Relaxed structures: V6W5Mo

In V6W5Mo, one W atom in 10 (site 2 of 3) was replaced by Nb or Ta. All runs used one cell of 24 atoms, in which the atoms and the lattice relaxed.

V6W5Mo (C2/m), relaxed in r2SCAN:
{"group": "C2/m", "cell": {"a": 7.489, "b": 13.02, "c": 4.326, "beta": 125.04}, "sites": [["Mo", "2b", 0, 0.5, 0], ["V", "4i", 0.2487, 0.5, 0.7488], ["V", "8j", 0.2494, 0.3337, 0.2494], ["W", "2c", 0, 0, 0.5], ["W", "4g", 0, 0.1663, 0], ["W", "4h", 0, 0.3324, 0.5]]}

V6W5Mo (C2/m), relaxed in PBEsol:
{"group": "C2/m", "cell": {"a": 7.451, "b": 12.927, "c": 4.304, "beta": 125.08}, "sites": [["Mo", "2b", 0, 0.5, 0], ["V", "4i", 0.2488, 0.5, 0.7489], ["V", "8j", 0.2494, 0.3337, 0.2495], ["W", "2c", 0, 0, 0.5], ["W", "4g", 0, 0.1664, 0], ["W", "4h", 0, 0.3326, 0.5]]}

Nb substituting for W (site 2 of 3) in V6W5Mo (C2/m), 1 in 10, relaxed in r2SCAN:
24
Lattice="-2.1783 -3.0808 6.517 2.1783 3.0808 6.517 -4.3219 6.1371 0" pbc="T T T"
Mo -2.161 3.069 0
W 0 0 2.168
V -2.145 1.548 2.167
V -2.177 4.589 2.167
W -2.168 -0.005 4.334
W -2.161 3.069 4.349
W -2.154 6.142 4.334
V 0.007 1.531 4.352
V -4.329 4.606 4.352
V -2.171 -1.54 6.515
Mo 0 0 6.513
V -2.162 1.506 6.497
W -4.332 3.061 6.515
W 0.01 3.076 6.515
V -2.16 4.631 6.497
V -2.151 7.677 6.515
W -2.167 -0.012 8.702
V 0.025 1.522 8.684
Nb -2.161 3.069 8.684
V -4.347 4.616 8.684
W -2.155 6.149 8.702
W 0 0 10.869
V -2.163 1.519 10.888
V -2.159 4.618 10.888

Nb substituting for W (site 2 of 3) in V6W5Mo (C2/m), 1 in 10, relaxed in PBEsol:
24
Lattice="-2.1635 -3.0612 6.4731 2.1635 3.0612 6.4731 -4.2998 6.1031 0" pbc="T T T"
Mo -2.15 3.052 0.001
W 0 0 2.154
V -2.136 1.538 2.152
V -2.164 4.565 2.152
W -2.154 -0.004 4.309
V 0.006 1.521 4.322
W -2.15 3.052 4.319
V -4.305 4.582 4.322
W -2.146 6.107 4.309
V -2.158 -1.529 6.471
Mo 0 0 6.471
V -2.151 1.502 6.457
W -4.309 3.045 6.469
W 0.01 3.058 6.469
V -2.149 4.601 6.457
V -2.142 7.633 6.471
W -2.155 -0.012 8.641
V 0.021 1.515 8.625
Nb -2.15 3.052 8.627
V -4.32 4.588 8.625
W -2.145 6.115 8.641
W 0 0 10.794
V -2.151 1.514 10.811
V -2.148 4.589 10.811

Ta substituting for W (site 2 of 3) in V6W5Mo (C2/m), 1 in 10, relaxed in r2SCAN:
24
Lattice="-2.1759 -3.078 6.5204 2.1759 3.078 6.5204 -4.3277 6.139 0" pbc="T T T"
Mo -2.164 3.07 0
W 0 0 2.169
V -2.14 1.553 2.168
V -2.188 4.586 2.168
W -2.176 -0.005 4.326
W -2.151 6.144 4.326
V 0.006 1.53 4.354
W -2.164 3.07 4.352
V -4.334 4.609 4.354
V -2.169 -1.538 6.519
Mo 0 0 6.511
V -2.163 1.503 6.494
W -4.327 3.065 6.529
W -0.001 3.074 6.529
V -2.164 4.636 6.494
V -2.159 7.677 6.519
W -2.167 0.004 8.706
V 0.03 1.516 8.689
Ta -2.164 3.07 8.689
V -4.358 4.623 8.689
W -2.161 6.135 8.706
W 0 0 10.88
V -2.163 1.517 10.899
V -2.165 4.622 10.899

Ta substituting for W (site 2 of 3) in V6W5Mo (C2/m), 1 in 10, relaxed in PBEsol:
24
Lattice="-2.1633 -3.0609 6.4752 2.1633 3.0609 6.4752 -4.3019 6.1042 0" pbc="T T T"
Mo -2.151 3.052 0
W 0 0 2.155
V -2.13 1.542 2.152
V -2.171 4.562 2.152
W -2.161 -0.004 4.302
V 0.006 1.521 4.324
W -2.151 3.052 4.321
V -4.308 4.583 4.324
W -2.141 6.109 4.302
V -2.157 -1.53 6.474
Mo 0 0 6.468
V -2.151 1.497 6.453
W -4.304 3.047 6.48
W 0.002 3.057 6.48
V -2.151 4.607 6.453
V -2.145 7.634 6.474
W -2.155 0 8.644
V 0.027 1.51 8.628
Ta -2.151 3.052 8.629
V -4.329 4.594 8.628
W -2.147 6.105 8.644
W 0 0 10.802
V -2.151 1.51 10.821
V -2.151 4.594 10.821
